Relaxed structures: CuGa2

In CuGa2, one Cu atom in 8 was replaced by Mn, Ni or Zn. All runs used one cell of 24 atoms, in which the atoms and the lattice relaxed.

Ni substituting for Cu in CuGa2 (P4/mmm), 1 in 8, relaxed in r2SCAN (VASP):
{"group": "I4/mmm", "cell": {"a": 7.955, "c": 11.437}, "sites": [["Cu", "2b", 0, 0, 0.5], ["Cu", "4c", 0, 0.5, 0], ["Cu", "8h", 0.2461, 0.2461, 0.5], ["Ga", "16n", 0, 0.2453, 0.1377], ["Ga", "16n", 0, 0.251, 0.3554], ["Ni", "2a", 0, 0, 0]]}

Ni substituting for Cu in CuGa2 (P4/mmm), 1 in 8, relaxed in PBEsol (VASP):
{"group": "I4/mmm", "cell": {"a": 7.914, "c": 11.44}, "sites": [["Cu", "2b", 0, 0, 0.5], ["Cu", "4c", 0, 0.5, 0], ["Cu", "8h", 0.2461, 0.2461, 0.5], ["Ga", "16n", 0, 0.2455, 0.138], ["Ga", "16n", 0, 0.2512, 0.3552], ["Ni", "2a", 0, 0, 0]]}

Zn substituting for Cu in CuGa2 (P4/mmm), 1 in 8, relaxed in r2SCAN (VASP):
{"group": "I4/mmm", "cell": {"a": 7.997, "c": 11.574}, "sites": [["Cu", "2b", 0, 0, 0.5], ["Cu", "4c", 0, 0.5, 0], ["Cu", "8h", 0.2468, 0.2468, 0], ["Ga", "16n", 0, 0.2485, 0.3611], ["Ga", "16n", 0, 0.2558, 0.1456], ["Zn", "2a", 0, 0, 0]]}

Zn substituting for Cu in CuGa2 (P4/mmm), 1 in 8, relaxed in PBEsol (VASP):
{"group": "I4/mmm", "cell": {"a": 7.951, "c": 11.601}, "sites": [["Cu", "2b", 0, 0, 0.5], ["Cu", "4c", 0, 0.5, 0], ["Cu", "8h", 0.2467, 0.2467, 0], ["Ga", "16n", 0, 0.2484, 0.3609], ["Ga", "16n", 0, 0.2558, 0.146], ["Zn", "2a", 0, 0, 0]]}
